Crystal record: AgY2ScC (P4/mmm)

AgY2ScC was built from MgY2ScC (P4/mmm) by replacing Mg by Ag.

How was it computed?
We optimised the atoms and lattice with plane-wave r2SCAN in our DFT code, keeping the symmetry. For comparison we relaxed it with the hybrid HSE06 (our DFT code), PBEsol (our DFT code) and the machine-learned potential PET-MAD-S 1.6.

Computing times, on virtual CPUs of a shared AMD EPYC server
Method | k-points | One run
r2SCAN (our DFT code) | 8×8×9 | 54 s on 1 CPU
r2SCAN (GPAW) | 8×8×9 | not given
PBEsol (our DFT code) | 8×8×9 | 31 s on 1 CPU
r2SCAN+SOC (our DFT code) | 8×8×9 | 1.8 min on 1 CPU
OFR2 (VASP) | 8×8×9 | not given
HSE06 (our DFT code) | 7×7×7 | 44 s on 4 CPUs
PET-MAD-S 1.6 | n/a | under 1 s on 1 CPU
One run is the wall time to compute the 5-atom cell from scratch, at fixed geometry with those k-points, plus any analysis of its bands, orbitals and charges, which differs between methods.

A machine-learned potential finds that this structure, once disturbed, distorts and gains at least 33 meV per atom. The formation energy's elemental references include diamond-cubic C. HSE06 tends to make a metal's bands too wide and its moments too large, so a GGA is often nearer to measurement. The density of states is a broadened average over interpolated bands, and can be 20% or more from the value at the Fermi level itself.

Where are the atoms?
Tetragonal, P4/mmm (No. 123), with a = 4.951 Å, c = 4.421 Å
C 1b (0, 0, 1/2)
Ag 1c (1/2, 1/2, 0)
Sc 1a (0, 0, 0)
Y 2e (0, 1/2, 1/2)

What is known of its stability?
At 0 K, PBEsol finds no imaginary vibration at the zone centre, though PET-MAD-S 1.6 finds it unstable, with imaginary vibration in a supercell of 80 atoms (down to 60i cm⁻¹).

What does the calculation predict?
Formation energy (eV/atom): r2SCAN gives −0.409, HSE06 gives −0.386, PBEsol gives −0.325, PET-MAD-S 1.6 gives −0.402
Volume per atom (Å³): r2SCAN gives 21.67, HSE06 gives 21.78, PBEsol gives 20.97, PET-MAD-S 1.6 gives 21.53
Bulk modulus (GPa): HSE06 gives 83, PBEsol gives 87, PET-MAD-S 1.6 gives 81
Density of states at E_F (states/eV per atom): r2SCAN gives 1.01, HSE06 gives 0.85, PBEsol gives 1.05
Shear modulus (GPa): PBEsol gives 48, PET-MAD-S 1.6 gives 50
Debye temperature from elasticity (K): PBEsol gives 357, PET-MAD-S 1.6 gives 365

It has no band gap in r2SCAN, and the states at the Fermi level are mainly Y d and Sc d. It has none in HSE06 either.